Relaxed structures from a DFT study of As on O's site in Y3Al5O12 (Ia-3d)

They can include metastable forms and reference structures, such as a clean host or a free molecule. Learned potentials proposed many of the starting structures, and made any amorphous part.

A periodic cell (Al40AsO95Y24, charge -1), relaxed in r2SCAN:
160
Lattice="0 0 -12.0104 0 12.0104 0 12.0104 0 0" pbc="T T T"
Y 3.061 1.504 -11.967
Al 3.008 4.508 -11.995
Al 0.013 5.988 -12.004
Al 6.015 5.999 -11.993
Y 3.006 7.5 -11.985
Al 9.02 7.495 -12.001
Al 3.041 10.487 -11.961
Y 9.007 10.497 -12.002
Al 6.026 11.989 -11.997
Al 12.004 11.989 -11.964
O 5.417 1.779 -11.638
O 6.609 4.218 -11.624
O 0.604 7.777 -11.629
O 11.369 10.203 -11.575
O 7.797 0.364 -11.396
O 4.224 5.637 -11.388
O 10.231 6.357 -11.402
O 1.817 11.63 -11.392
O 9.602 2.632 -10.812
O 2.402 3.372 -10.79
O 8.403 8.614 -10.787
O 3.636 9.343 -10.766
Y 0.007 2.993 -10.536
Al 6.001 3.001 -10.501
Y 6.006 8.993 -10.49
Al 12.006 8.979 -10.493
O 11.633 0.617 -10.239
O 0.376 5.394 -10.221
O 6.374 6.604 -10.212
O 5.641 11.397 -10.207
O 3.379 1.205 -9.61
O 8.623 4.783 -9.626
O 2.636 7.205 -9.603
O 9.34 10.777 -9.63
O 7.204 2.393 -9.37
O 4.782 3.602 -9.374
O 10.783 8.374 -9.376
O 1.228 9.574 -9.381
Al 10.472 12.007 -9.071
Al 2.99 2.988 -8.988
Al 8.993 2.995 -9.023
Al 1.504 5.992 -9.004
Y 4.503 5.995 -8.996
Al 7.499 5.99 -9.003
Y 10.501 5.985 -9.017
Al 3.019 8.987 -8.986
Al 8.997 8.986 -9.008
Y 1.519 11.977 -9.046
Al 4.495 11.995 -8.993
Y 7.484 12.004 -8.998
O 1.198 2.423 -8.673
O 10.778 3.633 -8.688
O 4.799 8.366 -8.624
O 7.211 9.592 -8.629
O 9.348 1.204 -8.454
O 2.638 4.789 -8.397
O 8.634 7.197 -8.4
O 3.396 10.749 -8.427
O 11.598 11.339 -7.904
O 5.617 0.605 -7.785
O 6.373 5.388 -7.786
O 0.365 6.612 -7.801
Al 11.99 3.026 -7.55
Y 5.965 2.977 -7.496
Y 0.01 8.96 -7.522
Al 5.993 8.999 -7.491
O 3.577 2.615 -7.223
O 8.389 3.362 -7.235
O 2.415 8.627 -7.212
O 9.585 9.351 -7.237
O 1.839 0.343 -6.874
O 10.219 5.621 -6.605
O 4.234 6.384 -6.598
O 7.75 11.635 -6.634
O 11.262 1.819 -6.523
O 0.586 4.242 -6.406
O 6.615 7.79 -6.366
O 5.384 10.212 -6.364
Al 11.891 11.956 -6.225
Al 2.909 1.484 -5.97
Y 8.995 1.482 -6.009
Y 3.023 4.502 -6.01
Al 8.968 4.509 -6.032
Al 0.008 6.042 -6.018
Al 6.004 6.009 -5.997
Al 3.018 7.51 -5.99
Y 9.013 7.504 -6.002
Y 2.944 10.535 -5.967
Al 8.953 10.487 -6.044
Al 5.969 12.005 -6.006
O 0.604 10.165 -5.731
O 6.587 1.781 -5.627
O 5.414 4.224 -5.631
O 11.396 7.798 -5.638
O 10.174 11.61 -5.507
O 4.182 0.35 -5.39
O 7.785 5.647 -5.402
O 1.789 6.381 -5.403
O 2.658 2.768 -4.782
O 9.541 3.397 -4.789
O 3.615 8.63 -4.768
O 8.389 9.372 -4.796
Al 5.992 3.002 -4.495
Y 11.81 3.236 -4.535
Al 0.011 9.028 -4.509
Y 6.005 9.011 -4.491
As 0.721 0.816 -4.302
O 11.633 5.503 -4.211
O 5.645 6.622 -4.201
O 6.397 11.405 -4.226
O 8.653 1.208 -3.608
O 3.396 4.834 -3.555
O 9.377 7.237 -3.61
O 7.212 3.617 -3.367
O 1.221 8.415 -3.36
O 10.801 9.613 -3.37
O 2.761 10.712 -3.441
O 4.829 2.388 -3.324
Y 4.561 0 -3
Al 3.028 3.023 -2.985
Al 8.972 3.008 -2.983
Y 1.525 6.008 -2.997
Al 4.526 6.026 -2.97
Y 7.51 6.012 -2.995
Al 10.503 6.047 -2.974
Al 3.054 8.973 -2.955
Al 9.019 9.015 -3.006
Al 7.532 11.997 -3.006
Y 10.539 0.014 -2.941
O 1.216 3.644 -2.654
O 10.712 2.485 -2.583
O 7.254 8.382 -2.622
O 4.856 9.565 -2.609
Al 1.691 11.845 -2.62
O 9.369 4.821 -2.393
O 3.385 7.224 -2.356
O 8.642 10.775 -2.391
O 2.796 1.171 -2.189
O 6.408 0.578 -1.774
O 5.659 5.411 -1.767
O 11.652 6.608 -1.767
O 0.372 11.277 -1.625
Al 0.018 2.983 -1.533
Y 6.007 3.006 -1.491
Al 6.054 8.983 -1.478
Y 12.005 8.987 -1.481
O 8.364 2.635 -1.206
O 3.629 3.4 -1.196
O 9.627 8.625 -1.206
O 2.415 9.36 -1.162
O 10.219 0.363 -0.594
O 1.797 5.638 -0.592
O 7.803 6.368 -0.588
O 4.268 11.589 -0.553
O 0.608 1.763 -0.391
O 11.431 4.21 -0.378
O 5.423 7.78 -0.351
O 6.649 10.199 -0.343
Al 8.995 1.498 -0.008
Y 9.015 4.494 -0.008

A periodic cell (Al40AsO95Y24, charge +1), relaxed in r2SCAN:
160
Lattice="0 0 -12.0104 0 12.0104 0 12.0104 0 0" pbc="T T T"
Al 2.992 4.512 -11.983
Y 9.002 4.505 -12.009
Al 0.001 5.992 -12.002
Al 6 5.999 -12.003
Y 3.003 7.494 -11.99
Al 9.005 7.5 -12.009
Al 3.053 10.477 -11.967
Y 9.008 10.496 -11.991
Al 6.029 11.986 -11.998
Al 11.996 12.003 -11.983
Y 3.078 1.498 -11.934
O 5.408 1.776 -11.635
O 6.595 4.217 -11.636
O 0.606 7.78 -11.63
O 11.392 10.216 -11.605
O 7.797 0.363 -11.399
O 4.213 5.635 -11.385
O 10.222 6.367 -11.408
O 1.817 11.63 -11.432
O 9.609 2.635 -10.81
O 2.399 3.368 -10.781
O 8.408 8.622 -10.786
O 3.636 9.339 -10.768
Y 0.001 3.003 -10.535
Al 6.001 3.001 -10.503
Al 0.002 8.992 -10.501
Y 6.017 8.987 -10.494
O 11.643 0.62 -10.25
O 0.376 5.397 -10.224
O 6.373 6.605 -10.217
O 5.65 11.392 -10.211
O 3.384 1.205 -9.577
O 8.625 4.796 -9.622
O 2.637 7.208 -9.606
O 9.361 10.791 -9.631
O 7.215 2.398 -9.38
O 4.78 3.593 -9.365
O 10.793 8.395 -9.374
O 1.232 9.594 -9.385
Al 10.486 0.015 -9.07
Y 1.52 11.964 -9.079
Al 2.988 3.008 -8.997
Al 9.004 3.008 -9.03
Al 1.501 6 -9.007
Y 4.506 5.998 -9.004
Al 7.501 6.008 -9.001
Y 10.501 6.002 -9.027
Al 3.023 8.983 -8.993
Al 9.008 9.004 -9.002
Al 4.517 11.986 -8.993
Y 7.502 12.007 -9.008
O 1.212 2.421 -8.652
O 10.791 3.644 -8.677
O 4.803 8.37 -8.617
O 7.226 9.606 -8.628
O 9.367 1.22 -8.437
O 2.63 4.79 -8.386
O 8.639 7.216 -8.388
O 3.403 10.752 -8.416
O 11.615 11.379 -7.888
O 5.636 0.602 -7.78
O 6.372 5.396 -7.784
O 0.364 6.622 -7.802
Y 6.009 3.002 -7.509
Al 12.009 3.052 -7.543
Y 0.005 8.993 -7.523
Al 6.012 9 -7.496
O 3.595 2.663 -7.176
O 8.387 3.374 -7.243
O 2.403 8.625 -7.212
O 9.624 9.39 -7.221
O 1.84 0.332 -6.849
O 10.22 5.63 -6.594
O 4.2 6.348 -6.601
O 7.818 11.651 -6.607
O 11.31 1.856 -6.471
O 0.612 4.255 -6.377
O 6.606 7.786 -6.361
O 5.413 10.217 -6.366
Al 11.981 0.004 -6.237
Al 3.027 1.409 -6.114
Y 8.998 1.511 -6.026
Y 2.997 4.522 -6.006
Al 8.946 4.534 -6.045
Al 5.996 6.006 -5.999
Al 0.004 6.072 -6.027
Al 3.007 7.502 -5.996
Y 9.005 7.528 -6.002
Y 2.99 10.481 -5.991
Al 9.043 10.528 -6
Al 6.019 11.996 -6.009
O 0.612 10.237 -5.681
O 6.598 1.785 -5.632
O 5.386 4.215 -5.637
O 11.41 7.826 -5.645
O 4.214 0.327 -5.41
O 7.77 5.659 -5.399
O 1.784 6.38 -5.394
O 10.282 11.674 -5.408
O 9.494 3.416 -4.789
O 3.62 8.624 -4.785
O 8.422 9.403 -4.79
O 2.236 2.304 -4.734
Al 5.979 2.998 -4.505
Y 11.694 3.315 -4.536
Al 0.019 9.039 -4.508
Y 6.019 8.998 -4.497
As 0.886 0.974 -4.272
O 11.61 5.523 -4.212
O 5.611 6.592 -4.212
O 6.404 11.399 -4.222
O 8.645 1.217 -3.61
O 3.342 4.722 -3.642
O 9.367 7.25 -3.614
O 2.758 10.713 -3.466
O 4.744 2.396 -3.392
O 7.177 3.604 -3.359
O 1.221 8.411 -3.363
O 10.81 9.642 -3.374
Al 7.526 0.001 -3.005
Al 8.934 3.014 -2.972
Y 1.492 6.006 -2.985
Al 4.487 5.952 -3.013
Y 7.486 6.024 -2.998
Al 10.479 6.064 -2.966
Al 3.054 8.953 -2.974
Al 9.024 9.022 -3.009
Y 4.585 11.987 -3
Y 10.492 0.032 -2.936
Al 2.994 2.978 -2.898
O 1.193 3.617 -2.672
O 10.694 2.462 -2.605
O 7.253 8.401 -2.634
O 4.843 9.554 -2.619
Al 1.75 11.812 -2.557
O 9.354 4.82 -2.405
O 3.364 7.173 -2.398
O 8.671 10.814 -2.394
O 2.807 1.168 -2.173
O 6.397 0.596 -1.784
O 5.621 5.385 -1.786
O 11.641 6.616 -1.768
O 0.331 11.312 -1.711
Y 5.985 3.008 -1.491
Al 12 2.979 -1.531
Al 6.046 8.978 -1.483
Y 11.996 8.976 -1.482
O 8.353 2.64 -1.203
O 3.609 3.399 -1.186
O 9.621 8.633 -1.214
O 2.417 9.371 -1.184
O 10.213 0.375 -0.613
O 1.784 5.632 -0.602
O 7.786 6.373 -0.605
O 4.271 11.585 -0.565
O 0.602 1.763 -0.403
O 11.416 4.209 -0.385
O 5.406 7.778 -0.36
O 6.65 10.2 -0.357
Al 8.989 1.506 -0.005

A periodic cell (Al40AsO95Y24, charge +3), relaxed in r2SCAN:
160
Lattice="0 0 -12.0104 0 12.0104 0 12.0104 0 0" pbc="T T T"
Al 8.971 1.507 -11.995
Al 2.978 4.507 -11.999
Y 9.004 4.495 -11.999
Al 5.999 5.995 -12.009
Al 11.998 5.975 -11.994
Y 2.994 7.476 -11.973
Al 8.986 7.482 -11.999
Y 8.961 10.496 -12.004
Al 11.867 12.005 -11.976
Y 3.057 1.566 -11.908
Al 3.251 10.48 -11.809
O 1.859 11.606 -11.72
O 5.39 1.787 -11.637
O 6.597 4.205 -11.636
O 0.621 7.783 -11.645
O 11.353 10.195 -11.585
O 7.762 0.37 -11.398
O 4.2 5.63 -11.405
O 10.221 6.368 -11.402
O 9.614 2.616 -10.78
O 2.394 3.381 -10.769
O 8.401 8.621 -10.789
O 3.694 9.28 -10.707
Al 6.009 2.997 -10.491
Y 11.988 3.006 -10.495
Y 6.057 8.944 -10.487
Al 0.012 8.989 -10.495
O 5.59 11.391 -10.253
O 11.679 0.563 -10.228
O 0.362 5.381 -10.213
O 6.371 6.59 -10.221
O 3.348 1.177 -9.63
O 8.644 4.78 -9.6
O 2.626 7.197 -9.598
O 9.35 10.787 -9.638
O 7.227 2.389 -9.368
O 4.776 3.57 -9.356
O 10.813 8.39 -9.354
O 1.256 9.627 -9.407
Al 10.484 11.991 -9.062
Y 7.505 0.004 -9.015
Al 2.989 3.002 -8.967
Al 9.011 2.995 -8.993
Al 1.494 5.982 -8.995
Y 4.507 5.992 -8.994
Al 7.505 5.992 -8.997
Y 10.5 5.995 -8.994
Al 3.021 8.952 -8.97
Al 9.014 9.001 -9
Y 1.504 12.002 -8.992
Al 4.521 12.008 -8.999
O 1.209 2.381 -8.634
O 10.797 3.58 -8.598
O 4.806 8.363 -8.6
O 7.231 9.613 -8.632
O 9.403 1.201 -8.393
O 2.631 4.778 -8.375
O 8.634 7.218 -8.396
O 3.389 10.781 -8.409
O 11.612 11.344 -7.871
O 5.661 0.601 -7.807
O 6.366 5.389 -7.781
O 0.372 6.623 -7.788
Al 0.02 2.991 -7.478
Y 6.014 3 -7.491
Y 0.001 8.964 -7.514
Al 6.034 8.983 -7.5
O 3.577 2.608 -7.179
O 8.403 3.365 -7.206
O 2.386 8.636 -7.216
O 9.636 9.382 -7.214
O 1.762 0.366 -6.737
O 10.22 5.66 -6.586
O 4.205 6.382 -6.587
O 7.832 11.649 -6.596
O 0.595 4.251 -6.38
O 6.624 7.782 -6.353
O 5.424 10.209 -6.384
O 11.505 1.76 -6.267
Al 11.943 11.951 -6.229
Y 3.079 10.512 -6.126
Al 2.989 1.46 -5.963
Y 8.992 1.516 -5.988
Y 2.998 4.52 -6.019
Al 8.99 4.522 -6.007
Al 0.003 6.049 -6.013
Al 5.996 6.002 -5.992
Al 2.992 7.514 -5.987
Y 8.993 7.513 -6.003
Al 9.042 10.513 -5.995
Al 6.053 12 -6.029
O 6.614 1.785 -5.619
O 5.368 4.214 -5.619
O 11.452 7.839 -5.622
O 0.648 10.32 -5.577
O 4.293 0.344 -5.47
O 7.772 5.631 -5.382
O 1.781 6.39 -5.373
O 10.298 11.654 -5.391
O 9.604 3.392 -4.786
O 3.551 8.702 -4.787
O 8.404 9.395 -4.79
O 2.311 2.65 -4.74
Al 5.97 2.992 -4.498
Y 11.916 3.217 -4.488
Al 0.027 9.048 -4.473
Y 6.028 9.006 -4.507
O 11.629 5.446 -4.211
O 5.613 6.633 -4.204
O 6.398 11.399 -4.219
As 1.694 0.436 -3.99
O 8.668 1.202 -3.618
O 3.353 4.839 -3.595
O 9.356 7.221 -3.607
O 4.702 2.388 -3.372
O 7.19 3.572 -3.363
O 10.772 9.608 -3.382
O 1.205 8.425 -3.287
O 2.504 10.786 -3.312
Y 4.574 0.03 -3.085
Al 7.534 0 -3.006
Al 8.99 2.982 -2.998
Al 2.993 3.146 -2.989
Y 1.475 6.046 -2.983
Al 4.5 6.033 -2.981
Y 7.491 5.993 -3.002
Al 10.473 6.008 -2.992
Al 3.023 8.943 -3.005
Al 8.982 9.006 -3.017
Y 10.534 11.975 -2.981
O 10.828 2.341 -2.669
O 4.768 9.62 -2.651
O 1.203 3.615 -2.618
O 7.209 8.413 -2.639
O 9.37 4.764 -2.408
O 3.357 7.242 -2.354
O 8.663 10.802 -2.391
O 2.457 0.994 -2.325
O 6.371 0.616 -1.816
O 5.612 5.381 -1.781
O 11.608 6.588 -1.772
O 0.203 11.267 -1.687
Al 1.919 11.286 -1.656
Al -0.001 2.957 -1.49
Y 6.016 3.014 -1.489
Y 11.827 8.906 -1.461
Al 5.99 9.003 -1.508
O 8.395 2.627 -1.216
O 3.553 3.341 -1.213
O 9.572 8.621 -1.215
O 2.456 9.559 -1.145
O 4.228 11.655 -0.654
O 10.166 0.369 -0.587
O 1.776 5.636 -0.607
O 7.78 6.356 -0.61
O 11.402 4.191 -0.372
O 5.384 7.785 -0.379
O 6.589 10.217 -0.37
O 0.578 1.746 -0.345
Al 6.024 0.005 -0.012

A periodic cell (Al40AsO95Y24, atomic moments summing to 0.7 μB), relaxed in r2SCAN:
160
Lattice="0 0 -12.0104 0 12.0104 0 12.0104 0 0" pbc="T T T"
Y 3.067 1.505 -11.961
Al 3.004 4.509 -11.999
Al 0.01 5.991 -12
Al 6.009 6.001 -11.997
Y 3.008 7.498 -11.986
Al 9.015 7.497 -12.002
Al 3.048 10.487 -11.956
Y 9.005 10.495 -11.985
Al 6.025 11.991 -11.996
Al 12.003 11.993 -11.96
O 5.413 1.781 -11.636
O 6.608 4.22 -11.632
O 0.611 7.78 -11.624
O 11.377 10.21 -11.578
O 7.796 0.364 -11.394
O 4.22 5.636 -11.392
O 10.23 6.364 -11.402
O 1.818 11.634 -11.399
O 9.609 2.632 -10.807
O 2.404 3.372 -10.79
O 8.408 8.618 -10.783
O 3.638 9.344 -10.762
Y 0.006 3.004 -10.535
Al 6.008 3.004 -10.504
Al 0.002 8.986 -10.491
Y 6.014 8.991 -10.489
O 11.641 0.625 -10.239
O 0.38 5.398 -10.219
O 6.373 6.605 -10.212
O 5.646 11.396 -10.207
O 3.386 1.209 -9.597
O 8.628 4.789 -9.62
O 2.64 7.208 -9.602
O 9.354 10.785 -9.625
O 7.215 2.395 -9.375
O 4.789 3.606 -9.377
O 10.79 8.383 -9.371
O 1.233 9.587 -9.378
Al 10.483 0.005 -9.067
Y 1.522 11.984 -9.052
Al 3.001 3.005 -9
Al 9.004 3.002 -9.023
Al 1.507 5.996 -9.002
Y 4.505 5.995 -8.994
Al 7.502 5.998 -9
Y 10.505 5.993 -9.02
Al 3.02 8.988 -8.987
Al 9.005 8.995 -9.001
Al 4.51 11.995 -8.993
Y 7.498 12.004 -9.001
O 1.214 2.421 -8.66
O 10.79 3.636 -8.682
O 4.801 8.376 -8.618
O 7.221 9.601 -8.626
O 9.363 1.211 -8.44
O 2.636 4.788 -8.389
O 8.639 7.206 -8.392
O 3.394 10.763 -8.411
O 11.618 11.362 -7.896
O 5.631 0.604 -7.782
O 6.375 5.392 -7.783
O 0.368 6.62 -7.799
Y 5.997 2.997 -7.505
Al 12.005 3.04 -7.545
Y 0.01 8.974 -7.52
Al 6.006 9.001 -7.491
O 3.614 2.641 -7.225
O 8.397 3.367 -7.236
O 2.414 8.626 -7.211
O 9.607 9.37 -7.228
O 1.834 0.363 -6.813
O 10.221 5.63 -6.599
O 4.221 6.363 -6.597
O 7.785 11.644 -6.622
O 11.302 1.836 -6.492
O 0.595 4.255 -6.395
O 6.613 7.788 -6.363
O 5.399 10.217 -6.364
Al 11.941 11.982 -6.231
Al 3.002 1.474 -6.047
Y 9.006 1.497 -6.012
Y 3.005 4.495 -5.991
Al 8.964 4.521 -6.034
Al 6.001 6.005 -5.996
Al 0.008 6.059 -6.02
Al 3.017 7.502 -5.992
Y 9.008 7.515 -5.999
Y 2.973 10.508 -5.982
Al 8.997 10.507 -6.023
Al 6.001 12.003 -6.007
O 0.613 10.199 -5.714
O 6.601 1.784 -5.63
O 5.402 4.216 -5.631
O 11.405 7.814 -5.637
O 10.227 11.639 -5.47
O 4.205 0.344 -5.402
O 7.78 5.65 -5.397
O 1.788 6.38 -5.396
O 2.484 2.614 -4.785
O 9.53 3.406 -4.785
O 3.62 8.628 -4.776
O 8.408 9.389 -4.791
Al 5.996 3 -4.499
Y 11.772 3.278 -4.533
Al 0.015 9.039 -4.507
Y 6.017 9.001 -4.494
As 0.703 0.848 -4.237
O 11.624 5.512 -4.209
O 5.632 6.609 -4.205
O 6.4 11.402 -4.224
O 8.65 1.21 -3.603
O 3.374 4.788 -3.601
O 9.376 7.245 -3.609
O 2.76 10.718 -3.464
O 4.796 2.392 -3.357
O 7.202 3.612 -3.36
O 1.221 8.42 -3.358
O 10.806 9.635 -3.368
Al 3.005 2.996 -2.98
Al 8.96 3.014 -2.974
Y 1.51 6.011 -2.987
Al 4.509 5.993 -2.991
Y 7.501 6.019 -2.996
Al 10.494 6.055 -2.968
Al 3.055 8.966 -2.966
Al 9.022 9.017 -3.005
Y 4.573 12.008 -3
Al 7.524 12.006 -3.003
Y 10.498 0.018 -2.905
O 1.202 3.638 -2.663
O 10.701 2.479 -2.583
O 7.254 8.394 -2.626
O 4.849 9.566 -2.614
Al 1.719 11.812 -2.573
O 9.363 4.823 -2.394
O 3.377 7.203 -2.375
O 8.649 10.794 -2.387
O 2.792 1.166 -2.198
O 6.4 0.588 -1.777
O 5.642 5.399 -1.776
O 11.647 6.613 -1.765
O 0.354 11.283 -1.641
Al 0.006 2.985 -1.529
Y 5.993 3.008 -1.492
Al 6.05 8.984 -1.48
Y 11.998 8.978 -1.474
O 8.36 2.638 -1.201
O 3.612 3.395 -1.205
O 9.624 8.632 -1.206
O 2.421 9.375 -1.172
O 10.215 0.368 -0.594
O 1.793 5.638 -0.597
O 7.796 6.372 -0.595
O 4.265 11.593 -0.559
O 0.606 1.763 -0.395
O 11.428 4.211 -0.377
O 5.414 7.782 -0.354
O 6.646 10.202 -0.347
Al 8.991 1.503 -0.001
Y 9.013 4.501 0

A periodic cell (Al40AsO95Y24, charge +2, atomic moments summing to 0.7 μB), relaxed in r2SCAN:
160
Lattice="0 0 -12.0104 0 12.0104 0 12.0104 0 0" pbc="T T T"
Al 11.99 0.004 -11.987
Al 8.994 1.505 -12.008
Al 2.996 4.52 -11.976
Y 9.008 4.509 -12.005
Al 0.007 5.994 -12.005
Al 6.004 6.005 -12.004
Y 3.006 7.505 -11.994
Al 9.008 7.499 -12.006
Al 3.057 10.494 -11.955
Y 9.001 10.492 -11.982
Al 6.029 11.992 -11.993
Y 3.087 1.508 -11.92
O 5.412 1.782 -11.629
O 6.606 4.221 -11.636
O 0.616 7.787 -11.634
O 11.405 10.224 -11.618
O 7.797 0.367 -11.394
O 4.213 5.648 -11.383
O 10.231 6.368 -11.41
O 1.813 11.644 -11.427
O 9.618 2.636 -10.805
O 2.398 3.376 -10.776
O 8.412 8.62 -10.783
O 3.63 9.352 -10.762
Y 0.007 3.01 -10.535
Al 6.008 3.008 -10.501
Al 0.011 9.002 -10.503
Y 6.021 8.99 -10.492
O 11.645 0.626 -10.252
O 0.38 5.399 -10.227
O 6.376 6.612 -10.217
O 5.642 11.394 -10.207
O 3.382 1.212 -9.568
O 8.635 4.8 -9.619
O 2.638 7.221 -9.601
O 9.36 10.794 -9.636
O 7.222 2.402 -9.377
O 4.785 3.602 -9.368
O 10.802 8.405 -9.373
O 1.235 9.614 -9.382
Al 10.478 0.022 -9.083
Y 1.518 11.986 -9.075
Y 7.5 0 -9.009
Al 2.995 3.021 -9.001
Al 9.009 3.013 -9.028
Al 1.505 6.009 -9.009
Y 4.51 6.008 -9.008
Al 7.507 6.014 -9.002
Y 10.506 6.011 -9.027
Al 3.017 8.996 -8.987
Al 9.011 9.007 -9.001
Al 4.518 11.994 -8.988
O 10.8 3.64 -8.668
O 1.221 2.401 -8.643
O 4.795 8.392 -8.611
O 7.23 9.609 -8.625
O 9.37 1.223 -8.427
O 2.63 4.795 -8.386
O 8.647 7.22 -8.384
O 3.377 10.787 -8.383
O 11.616 11.39 -7.901
O 5.636 0.61 -7.777
O 6.377 5.403 -7.783
O 0.369 6.63 -7.802
Al 0.008 3.043 -7.541
Y 6.018 3.019 -7.513
Y 0 9.006 -7.528
Al 6.016 9.004 -7.494
O 3.607 2.677 -7.185
O 8.391 3.381 -7.241
O 2.387 8.643 -7.199
O 9.632 9.401 -7.218
O 1.783 0.371 -6.692
O 10.231 5.635 -6.584
O 4.203 6.359 -6.606
O 7.815 11.653 -6.606
O 11.321 1.846 -6.45
O 0.625 4.246 -6.376
O 6.612 7.79 -6.361
O 5.414 10.22 -6.363
Al 11.901 0.013 -6.258
Al 3.085 1.424 -6.125
Y 8.969 1.522 -6.024
Y 3.01 4.543 -6.013
Al 8.949 4.542 -6.045
Al 6.001 6.012 -5.999
Al 0.013 6.084 -6.033
Al 3.008 7.506 -5.999
Y 9.007 7.531 -6.005
Y 3.015 10.476 -5.982
Al 9.032 10.527 -5.999
Al 6.027 11.997 -6.012
O 6.602 1.793 -5.63
O 5.384 4.221 -5.632
O 11.429 7.844 -5.645
O 0.581 10.312 -5.634
O 4.235 0.33 -5.414
O 7.774 5.663 -5.397
O 1.788 6.383 -5.392
O 10.267 11.687 -5.403
O 9.495 3.417 -4.79
O 3.626 8.622 -4.786
O 8.424 9.402 -4.786
O 2.294 2.293 -4.724
Y 11.679 3.337 -4.558
Al 5.987 3.007 -4.501
Y 6.025 8.997 -4.495
Al 0.015 9.056 -4.499
As 1.003 1.007 -4.26
O 11.618 5.521 -4.217
O 5.616 6.596 -4.21
O 6.41 11.403 -4.223
O 8.644 1.214 -3.611
O 3.344 4.729 -3.631
O 9.372 7.245 -3.612
O 2.771 10.718 -3.506
O 4.755 2.4 -3.381
O 7.189 3.603 -3.353
O 1.224 8.425 -3.365
O 10.8 9.645 -3.367
Al 7.523 0.003 -3.001
Al 8.946 3.001 -2.977
Y 1.499 6.02 -2.989
Al 4.492 5.962 -3.007
Y 7.491 6.015 -2.997
Al 10.486 6.061 -2.966
Al 3.064 8.956 -2.982
Al 9.015 9.009 -3.002
Y 4.606 11.992 -3.001
Al 3.026 2.996 -2.878
Y 10.456 11.994 -2.941
O 10.752 2.397 -2.655
O 1.198 3.567 -2.703
O 7.252 8.398 -2.631
O 4.845 9.564 -2.619
Al 1.801 11.757 -2.508
O 9.381 4.798 -2.413
O 3.366 7.186 -2.395
O 8.659 10.809 -2.389
O 2.805 1.162 -2.165
O 6.402 0.604 -1.781
O 5.625 5.386 -1.784
O 11.649 6.622 -1.773
O 0.319 11.347 -1.744
Y 6.003 3.012 -1.48
Al 12.007 2.973 -1.533
Al 6.046 8.984 -1.481
Y 11.99 8.971 -1.479
O 8.384 2.638 -1.209
O 3.616 3.401 -1.174
O 9.623 8.633 -1.212
O 2.413 9.421 -1.201
O 10.21 0.371 -0.613
O 1.788 5.632 -0.613
O 7.793 6.371 -0.609
O 4.271 11.596 -0.567
O 0.605 1.766 -0.401
O 11.421 4.206 -0.399
O 5.404 7.784 -0.359
O 6.648 10.208 -0.354
